Relaxed structures: Ti3Mo3C2N4

The amount of O in Ti3Mo3C2N4 was varied, by putting it in place of one N atom (site 1 of 4) in cells of 36 and 12 atoms. In each cell the atoms and the lattice relaxed.

Ti3Mo3C2N4 (P3m1), relaxed in LDA (VASP):
{"group": "P3m1", "cell": {"a": 2.881, "c": 16.216}, "sites": [["C", "1b", "1/3", "2/3", 0.2424], ["C", "1c", "2/3", "1/3", 0.4157], ["Mo", "1a", 0, 0, 0.3263], ["Mo", "1a", 0, 0, 0.5], ["Mo", "1a", 0, 0, 0.6726], ["N", "1b", "1/3", "2/3", 0.5882], ["N", "1b", "1/3", "2/3", 0.9209], ["N", "1c", "2/3", "1/3", 0.0779], ["N", "1c", "2/3", "1/3", 0.7599], ["Ti", "1a", 0, 0, 0.1572], ["Ti", "1a", 0, 0, 0.8395], ["Ti", "1a", 0, 0, 0.9994]]}

O substituting for N (site 1 of 4) in Ti3Mo3C2N4 (P3m1), 8.33% O, relaxed in r2SCAN (VASP):
{"group": "P31m", "cell": {"a": 5.071, "c": 16.339}, "sites": [["C", "1a", 0, 0, 0.5843], ["C", "2b", "1/3", "2/3", 0.5843], ["C", "3c", 0, 0.6678, 0.7581], ["Mo", "3c", 0, 0.3327, 0.328], ["Mo", "3c", 0, 0.3334, 0.5008], ["Mo", "3c", 0, 0.3339, 0.6736], ["N", "1a", 0, 0, 0.2387], ["N", "2b", "1/3", "2/3", 0.2384], ["N", "2b", "1/3", "2/3", 0.922], ["N", "3c", 0, 0.6666, 0.4117], ["N", "3c", 0, 0.6671, 0.0787], ["O", "1a", 0, 0, 0.9235], ["Ti", "3c", 0, 0.3335, 0.1613], ["Ti", "3c", 0, 0.3405, 0.8408], ["Ti", "3c", 0, 0.3448, 0.0018]]}

O substituting for N (site 1 of 4) in Ti3Mo3C2N4 (P3m1), 8.33% O, relaxed in LDA (VASP):
{"group": "P31m", "cell": {"a": 4.983, "c": 16.257}, "sites": [["C", "1a", 0, 0, 0.416], ["C", "2b", "1/3", "2/3", 0.416], ["C", "3c", 0, 0.6673, 0.2426], ["Mo", "3c", 0, 0.333, 0.6724], ["Mo", "3c", 0, 0.3332, 0.5002], ["Mo", "3c", 0, 0.3338, 0.327], ["N", "1a", 0, 0, 0.7595], ["N", "2b", "1/3", "2/3", 0.0781], ["N", "2b", "1/3", "2/3", 0.7595], ["N", "3c", 0, 0.6666, 0.5881], ["N", "3c", 0, 0.6669, 0.9207], ["O", "1a", 0, 0, 0.0773], ["Ti", "3c", 0, 0.3335, 0.8389], ["Ti", "3c", 0, 0.3383, 0.1585], ["Ti", "3c", 0, 0.3432, 0.9982]]}

O substituting for N (site 1 of 4) in Ti3Mo3C2N4 (P3m1), 25% O, relaxed in r2SCAN (VASP):
12
Lattice="0 -2.5161 1.4527 0 2.5161 1.4527 -16.5716 0 0" pbc="T T T"
Ti -16.484 0 0
Ti -13.859 0 0
Mo -11.121 0 0
Mo -8.286 0 0
Mo -5.451 0 0
Ti -2.708 0 0
N -12.586 -0.839 1.453
C -6.909 -0.839 1.453
O -1.291 -0.839 1.453
N -15.231 0.839 1.453
N -9.742 0.839 1.453
C -4.046 0.839 1.453

O substituting for N (site 1 of 4) in Ti3Mo3C2N4 (P3m1), 25% O, relaxed in LDA (VASP):
12
Lattice="0 -2.4717 1.427 0 2.4717 1.427 -16.4781 0 0" pbc="T T T"
Ti -16.4 0 0
Ti -13.786 0 0
Mo -11.066 0 0
Mo -8.254 0 0
Mo -5.424 0 0
Ti -2.674 0 0
N -12.484 -0.824 1.427
C -6.874 -0.824 1.427
O -1.291 -0.824 1.427
N -15.136 0.824 1.427
N -9.684 0.824 1.427
C -4.035 0.824 1.427
